Relaxed structures: FeCoNi

Films of FeCoNi with (110) faces were cut to different thicknesses. Each has the bulk's composition, and bare surfaces. The in-plane lattice was held at the bulk's, and all atoms relaxed.

FeCoNi (P4/mmm), spin-polarized, relaxed in PBEsol (VASP):
{"group": "P4/mmm", "cell": {"a": 2.453, "c": 10.584}, "sites": [["Co", "1b", 0, 0, 0.5], ["Co", "1c", 0.5, 0.5, 0], ["Fe", "2h", 0.5, 0.5, 0.3339], ["Ni", "2g", 0, 0, 0.1637]]}

The (110) surface of FeCoNi (P4/mmm), 3.5 Å film, spin-polarized, relaxed in r2SCAN (VASP):
12
Lattice="10.8965 0 0 0 3.488 0 0 0 14.7345" pbc="T T F"
Co 5.448 1.744 6.409
Fe 3.722 0 6.487
Fe 7.175 0 6.487
Co 0 0 6.555
Ni 1.83 1.744 6.579
Ni 9.067 1.744 6.579
Ni 1.83 0 8.155
Ni 9.067 0 8.155
Co 0 1.744 8.179
Fe 3.722 1.744 8.247
Fe 7.175 1.744 8.247
Co 5.448 0 8.326

The (110) surface of FeCoNi (P4/mmm), 3.5 Å film, spin-polarized, relaxed in PBEsol (VASP):
12
Lattice="10.5844 0 0 0 3.4687 0 0 0 14.7345" pbc="T T F"
Fe 3.622 0 6.5
Fe 6.963 0 6.5
Co 5.292 1.734 6.456
Co 0 0 6.646
Ni 1.827 1.734 6.581
Ni 8.757 1.734 6.581
Co 0 1.734 8.089
Ni 1.827 0 8.154
Ni 8.757 0 8.154
Fe 3.622 1.734 8.234
Fe 6.963 1.734 8.234
Co 5.292 0 8.279

The (110) surface of FeCoNi (P4/mmm), 5.2 Å film, spin-polarized, relaxed in r2SCAN (VASP):
18
Lattice="10.8965 0 0 0 3.488 0 0 0 16.4689" pbc="T T F"
Fe 3.523 0 6.441
Fe 7.373 0 6.441
Co 0 0 6.512
Co 5.448 1.744 6.541
Ni 1.765 1.744 6.559
Ni 9.131 1.744 6.559
Ni 1.768 0 8.234
Co 5.448 0 8.234
Ni 9.128 0 8.234
Co 0 1.744 8.234
Fe 3.583 1.744 8.234
Fe 7.314 1.744 8.234
Ni 1.765 1.744 9.91
Co 5.448 1.744 9.928
Ni 9.131 1.744 9.91
Co 0 0 9.957
Fe 3.523 0 10.028
Fe 7.373 0 10.028

The (110) surface of FeCoNi (P4/mmm), 5.2 Å film, spin-polarized, relaxed in PBEsol (VASP):
18
Lattice="10.5844 0 0 0 3.4687 0 0 0 16.4689" pbc="T T F"
Co 5.292 1.734 6.45
Fe 3.572 0 6.489
Fe 7.013 0 6.489
Co 0 0 6.56
Ni 1.758 1.734 6.571
Ni 8.826 1.734 6.571
Ni 1.757 0 8.234
Co 5.292 0 8.234
Ni 8.827 0 8.234
Co 0 1.734 8.234
Fe 3.55 1.734 8.234
Fe 7.034 1.734 8.234
Co 0 0 9.909
Ni 1.758 1.734 9.898
Ni 8.826 1.734 9.898
Fe 3.572 0 9.98
Fe 7.013 0 9.98
Co 5.292 1.734 10.019

The (110) surface of FeCoNi (P4/mmm), 6.9 Å film, spin-polarized, relaxed in r2SCAN (VASP):
24
Lattice="10.8965 0 0 0 3.488 0 0 0 18.2034" pbc="T T F"
Co 0 0 6.506
Fe 3.535 0 6.483
Fe 7.362 0 6.483
Co 5.448 1.744 6.519
Ni 1.758 1.744 6.557
Ni 9.138 1.744 6.557
Ni 1.758 0 8.229
Co 5.448 0 8.206
Ni 9.138 0 8.229
Co 0 1.744 8.206
Fe 3.588 1.744 8.221
Fe 7.309 1.744 8.221
Co 0 0 9.998
Fe 3.588 0 9.982
Fe 7.309 0 9.982
Ni 1.758 1.744 9.974
Co 5.448 1.744 9.998
Ni 9.138 1.744 9.974
Ni 1.758 0 11.646
Ni 9.138 0 11.646
Co 5.448 0 11.684
Co 0 1.744 11.697
Fe 3.535 1.744 11.721
Fe 7.362 1.744 11.721

The (110) surface of FeCoNi (P4/mmm), 6.9 Å film, spin-polarized, relaxed in PBEsol (VASP):
24
Lattice="10.5844 0 0 0 3.4687 0 0 0 18.2034" pbc="T T F"
Co 5.292 1.734 6.433
Fe 3.582 0 6.489
Fe 7.002 0 6.489
Co 0 0 6.603
Ni 1.772 1.734 6.586
Ni 8.812 1.734 6.586
Ni 1.764 0 8.24
Co 5.292 0 8.219
Ni 8.821 0 8.24
Co 0 1.734 8.181
Fe 3.552 1.734 8.227
Fe 7.032 1.734 8.227
Co 0 0 10.023
Fe 3.552 0 9.977
Fe 7.032 0 9.977
Ni 1.764 1.734 9.964
Co 5.292 1.734 9.984
Ni 8.821 1.734 9.964
Ni 1.772 0 11.618
Ni 8.812 0 11.618
Co 0 1.734 11.601
Fe 3.582 1.734 11.714
Fe 7.002 1.734 11.714
Co 5.292 0 11.771
